Relaxed structures: Co7Pt3

Films of Co7Pt3 were cut with (100) or (110) faces. Each has the bulk's composition, and bare surfaces. Indices refer to the conventional cell of the ordered crystal (C2/m). On the cubic axes of the simpler crystal in which Co and Pt aren't told apart, (100) is of the type {110} and (110) is of the type {511}. The in-plane lattice was held at the bulk's, and all atoms relaxed.

Co7Pt3 (C2/m), spin-polarized, relaxed in r2SCAN:
{"group": "C2/m", "cell": {"a": 13.276, "b": 3.696, "c": 5.193, "beta": 102.59}, "sites": [["Co", "2a", 0, 0, 0], ["Co", "4i", 0.0947, 0.5, 0.8052], ["Co", "4i", 0.0994, 0.5, 0.3002], ["Co", "4i", 0.2, 0, 0.5958], ["Pt", "2c", 0, 0, 0.5], ["Pt", "4i", 0.1969, 0, 0.1067]]}

The (100) surface of Co7Pt3 (C2/m), 12.8 Å film, spin-polarized, relaxed in PBEsol:
20
Lattice="3.6429 0 0 0 5.1344 0 0 0 24.5292" pbc="T T F"
Pt 1.821 1.31 6.557
Co 1.821 3.881 6.642
Co 0 0.013 7.732
Co 0 2.596 7.755
Co 1.821 1.308 9.045
Pt 1.821 3.877 9.088
Co 0 0.017 10.34
Co 0 2.572 10.287
Pt 1.821 1.279 11.568
Co 1.821 3.913 11.64
Co 0 0.021 12.889
Pt 0 2.655 12.961
Co 1.821 1.362 14.242
Co 1.821 3.916 14.189
Pt 0 0.057 15.441
Co 0 2.626 15.485
Co 1.821 1.338 16.774
Co 1.821 3.92 16.797
Co 0 0.053 17.888
Pt 0 2.624 17.972

The (100) surface of Co7Pt3 (C2/m), 12.8 Å film, spin-polarized, relaxed in r2SCAN:
20
Lattice="3.6979 0 0 0 5.194 0 0 0 24.5292" pbc="T T F"
Pt 1.849 1.261 6.474
Co 1.849 3.863 6.63
Co 0 2.56 7.695
Co 0 5.158 7.697
Co 1.849 1.267 8.987
Pt 1.849 3.862 9.084
Co 0 2.551 10.259
Co 0 5.193 10.3
Pt 1.849 1.291 11.552
Co 1.849 3.951 11.648
Co 0 0.028 12.881
Pt 0 2.688 12.978
Co 1.849 3.98 14.23
Co 1.849 1.428 14.27
Pt 0 0.118 15.445
Co 0 2.713 15.542
Co 1.849 1.42 16.834
Co 1.849 4.015 16.832
Co 0 0.116 17.899
Pt 0 2.718 18.055

The (110) surface of Co7Pt3 (C2/m), 14.0 Å film, spin-polarized, relaxed in PBEsol:
40
Lattice="5.1344 -0.0012 0 -1.3128 6.6597 0 0 0 26.3395" pbc="T T F"
Co 2.488 5.833 6.66
Co -0.049 5.921 6.685
Pt 0.001 3.396 7.211
Co 2.516 3.488 7.342
Pt 2.571 1.032 7.825
Co -0.001 0.97 7.951
Co 1.249 5.164 8.592
Pt 3.771 5.201 8.654
Co 1.279 2.713 9.302
Co 3.873 2.667 9.312
Co 1.271 0.326 9.972
Co 3.821 0.273 9.983
Pt 0.042 4.407 10.76
Co 2.537 4.455 10.772
Co -0.005 1.995 11.42
Pt 2.559 1.987 11.403
Co 1.294 6.179 12.13
Pt 3.794 6.242 12.092
Co 1.292 3.7 12.843
Co 3.856 3.672 12.833
Co 1.278 1.308 13.507
Co 3.841 1.28 13.496
Pt 0.026 5.397 14.247
Co 2.527 5.46 14.209
Co 0.004 2.985 14.919
Pt 2.574 2.993 14.937
Co 2.597 0.524 15.568
Pt -0.043 0.573 15.58
Co 1.312 4.707 16.356
Co 3.862 4.653 16.368
Co 1.26 2.312 17.028
Co 3.855 2.266 17.038
Pt 0.05 6.438 17.686
Co 2.571 6.475 17.748
Co 0 4.01 18.389
Pt 2.562 3.948 18.515
Co 2.618 1.491 18.998
Pt -0.002 1.584 19.128
Co 3.869 5.718 19.655
Co 1.332 5.806 19.68

The (110) surface of Co7Pt3 (C2/m), 14.0 Å film, spin-polarized, relaxed in r2SCAN:
40
Lattice="5.194 -0.0461 0 -1.3862 6.7506 0 0 0 26.3395" pbc="T T F"
Co 2.366 5.83 6.55
Co -0.131 5.974 6.564
Pt 0.007 3.456 7.11
Co 2.548 3.445 7.244
Pt 2.555 0.994 7.753
Co -0.043 1.036 7.889
Co 1.216 5.209 8.56
Pt 3.767 5.227 8.568
Co 1.247 2.711 9.269
Co 3.902 2.652 9.253
Co 3.868 0.237 9.944
Co 1.27 0.314 9.939
Pt -0.026 4.457 10.72
Co 2.504 4.489 10.688
Co -0.012 1.995 11.343
Pt 2.587 2.004 11.395
Co 1.24 6.256 12.097
Pt 3.769 6.266 12.089
Co 3.889 3.676 12.848
Co 1.272 3.752 12.822
Co 3.878 1.242 13.518
Co 1.26 1.318 13.491
Co 2.523 5.488 14.243
Pt -0.006 5.479 14.25
Pt 2.562 2.99 14.944
Co -0.033 3.045 14.996
Pt -0.018 0.583 15.619
Co 2.645 0.505 15.652
Co 3.88 4.68 16.401
Co 1.281 4.757 16.395
Co 1.247 2.341 17.087
Co 3.903 2.283 17.071
Pt -0.004 6.518 17.771
Co 2.547 6.535 17.779
Co -0.002 4.004 18.45
Pt 2.594 4 18.586
Co 2.601 1.549 19.096
Pt -0.052 1.584 19.23
Co 3.894 5.771 19.776
Co 1.397 5.914 19.789
